Relaxed structures: CaRh4P3

In CaRh4P3, every Ca atom was replaced by Sr or Y. Each began in the structure of CaRh4P3, and the atoms and the lattice relaxed within its symmetry.

CaRh4P3 (P4/mmm), relaxed in SOGGA (VASP):
{"group": "P4/mmm", "cell": {"a": 3.926, "c": 7.551}, "sites": [["Ca", "1a", 0, 0, 0], ["P", "1b", 0, 0, 0.5], ["P", "2h", 0.5, 0.5, 0.1523], ["Rh", "4i", 0, 0.5, 0.317]]}

CaRh4P3 (P4/mmm), relaxed in LDA (VASP):
{"group": "P4/mmm", "cell": {"a": 3.922, "c": 7.533}, "sites": [["Ca", "1a", 0, 0, 0], ["P", "1b", 0, 0, 0.5], ["P", "2h", 0.5, 0.5, 0.1523], ["Rh", "4i", 0, 0.5, 0.3165]]}

CaRh4P3 (P4/mmm), relaxed in r2SCAN+SOC (our DFT code):
{"group": "P4/mmm", "cell": {"a": 3.964, "c": 7.616}, "sites": [["Ca", "1a", 0, 0, 0], ["P", "1b", 0, 0, 0.5], ["P", "2h", 0.5, 0.5, 0.1533], ["Rh", "4i", 0, 0.5, 0.3166]]}

SrRh4P3 (P4/mmm), relaxed in SOGGA (VASP):
{"group": "P4/mmm", "cell": {"a": 3.895, "c": 8.415}, "sites": [["P", "1b", 0, 0, 0.5], ["P", "2h", 0.5, 0.5, 0.1883], ["Rh", "4i", 0, 0.5, 0.3347], ["Sr", "1a", 0, 0, 0]]}

SrRh4P3 (P4/mmm), relaxed in LDA (VASP):
{"group": "P4/mmm", "cell": {"a": 3.89, "c": 8.395}, "sites": [["P", "1b", 0, 0, 0.5], ["P", "2h", 0.5, 0.5, 0.188], ["Rh", "4i", 0, 0.5, 0.3342], ["Sr", "1a", 0, 0, 0]]}

YRh4P3 (P4/mmm), relaxed in PBEsol (our DFT code):
{"group": "P4/mmm", "cell": {"a": 3.923, "c": 7.599}, "sites": [["P", "1b", 0, 0, 0.5], ["P", "2h", 0.5, 0.5, 0.148], ["Rh", "4i", 0, 0.5, 0.3164], ["Y", "1a", 0, 0, 0]]}

YRh4P3 (P4/mmm), relaxed in SOGGA (VASP):
{"group": "P4/mmm", "cell": {"a": 3.906, "c": 7.578}, "sites": [["P", "1b", 0, 0, 0.5], ["P", "2h", 0.5, 0.5, 0.1477], ["Rh", "4i", 0, 0.5, 0.3167], ["Y", "1a", 0, 0, 0]]}

YRh4P3 (P4/mmm), relaxed in LDA (VASP):
{"group": "P4/mmm", "cell": {"a": 3.903, "c": 7.565}, "sites": [["P", "1b", 0, 0, 0.5], ["P", "2h", 0.5, 0.5, 0.1478], ["Rh", "4i", 0, 0.5, 0.3163], ["Y", "1a", 0, 0, 0]]}

YRh4P3 (P4/mmm), relaxed in r2SCAN+SOC (our DFT code):
{"group": "P4/mmm", "cell": {"a": 3.951, "c": 7.624}, "sites": [["P", "1b", 0, 0, 0.5], ["P", "2h", 0.5, 0.5, 0.148], ["Rh", "4i", 0, 0.5, 0.316], ["Y", "1a", 0, 0, 0]]}

YRh4P3 (P4/mmm), held on the lattice of CaRh4P3, relaxed in r2SCAN (our DFT code):
{"group": "P4/mmm", "cell": {"a": 3.964, "c": 7.616}, "sites": [["P", "1b", 0, 0, 0.5], ["P", "2h", 0.5, 0.5, 0.1483], ["Rh", "4i", 0, 0.5, 0.3159], ["Y", "1a", 0, 0, 0]]}

YRh4P3 (P4/mmm), held on the lattice of CaRh4P3, relaxed in PBEsol (our DFT code):
{"group": "P4/mmm", "cell": {"a": 3.942, "c": 7.574}, "sites": [["P", "1b", 0, 0, 0.5], ["P", "2h", 0.5, 0.5, 0.1484], ["Rh", "4i", 0, 0.5, 0.316], ["Y", "1a", 0, 0, 0]]}

YRh4P3 (P4/mmm), held on the lattice of CaRh4P3, relaxed in SOGGA (VASP):
{"group": "P4/mmm", "cell": {"a": 3.926, "c": 7.55}, "sites": [["P", "1b", 0, 0, 0.5], ["P", "2h", 0.5, 0.5, 0.1482], ["Rh", "4i", 0, 0.5, 0.3163], ["Y", "1a", 0, 0, 0]]}

YRh4P3 (P4/mmm), held on the lattice of CaRh4P3, relaxed in LDA (VASP):
{"group": "P4/mmm", "cell": {"a": 3.922, "c": 7.533}, "sites": [["P", "1b", 0, 0, 0.5], ["P", "2h", 0.5, 0.5, 0.1482], ["Rh", "4i", 0, 0.5, 0.316], ["Y", "1a", 0, 0, 0]]}

YRh4P3 (P4/mmm), held on the lattice of CaRh4P3, relaxed in r2SCAN+SOC (our DFT code):
{"group": "P4/mmm", "cell": {"a": 3.965, "c": 7.616}, "sites": [["P", "1b", 0, 0, 0.5], ["P", "2h", 0.5, 0.5, 0.1483], ["Rh", "4i", 0, 0.5, 0.3158], ["Y", "1a", 0, 0, 0]]}
